Computed properties of Sb8SeS5Te6 (Cm)

Sb8SeS5Te6 was modelled from Sb4Se3Te3 (R3m; itself made from Sb2Te3 by substitution) by replacing 83.3% of the Se by S in an ordered pattern.

How was it computed?
VASP relaxed the cell in rev-vdW-DF2, with PBE PAW potentials (S, Se, Sb, Te), a 370 eV cutoff, Gaussian smearing of 0.02 eV. That geometry also served for the hybrid HSE06+D3(BJ) (VASP).

Computing times, on virtual CPUs of a shared Intel Xeon server
Method | k-points | One run
rev-vdW-DF2 (VASP) | 5×3×5 | 6.4 min on 12 CPUs
r2SCAN+D3(BJ) (VASP) | 5×3×5 | 10 min on 4 CPUs
HSE06+D3(BJ) (VASP) | 3×2×3 | 11 min on 16 CPUs
One run is the wall time to compute the 20-atom cell from scratch, at fixed geometry with those k-points, plus any analysis of its bands, orbitals and charges, which differs between methods.

Spin-orbit coupling is left out of the properties listed below, though the crystal holds Sb and Te. The formation energy's elemental references include the S8 molecule.

Where are the atoms?
The crystal is monoclinic (Cm). Its primitive cell in POSCAR format:
Sb8SeS5Te6
1.0
-4.1229 0 0
0 -7.1635 0.0075
2.0614 1.1741 19.3441
S Se Sb Te
5 1 8 6
Direct
0.407 0.8006 0.814
0.9075 0.3056 0.8149
0.3407 0.4416 0.6814
0.1632 0.0471 0.3263
0.6642 0.5629 0.3283
0.846 0.9512 0.6921
0.0483 0.3484 0.0965
0.5485 0.8491 0.097
0.2014 0.4081 0.4028
0.6962 0.8966 0.3925
0.309 0.1119 0.6181
0.8041 0.5945 0.6082
0.4414 0.1481 0.8828
0.9411 0.6461 0.8823
0.994 0.9975 0.988
0.4941 0.4971 0.9881
0.0947 0.6955 0.1894
0.595 0.197 0.1899
0.2522 0.7515 0.5044
0.7515 0.2494 0.503

What does the calculation predict?
Property | Method and value
Band gap (eV) | rev-vdW-DF2 gives 0.30, HSE06+D3(BJ) gives 0.61
Formation energy (eV/atom) | rev-vdW-DF2 gives −0.190
Volume per atom (Å³) | rev-vdW-DF2 gives 28.57
Harmonic-mean electron mass (m_e) | rev-vdW-DF2 gives 0.184

In rev-vdW-DF2 the gap is nearly direct in this ordered cell; the valence edge is mainly Te p and S p; the conduction edge is mainly Sb p.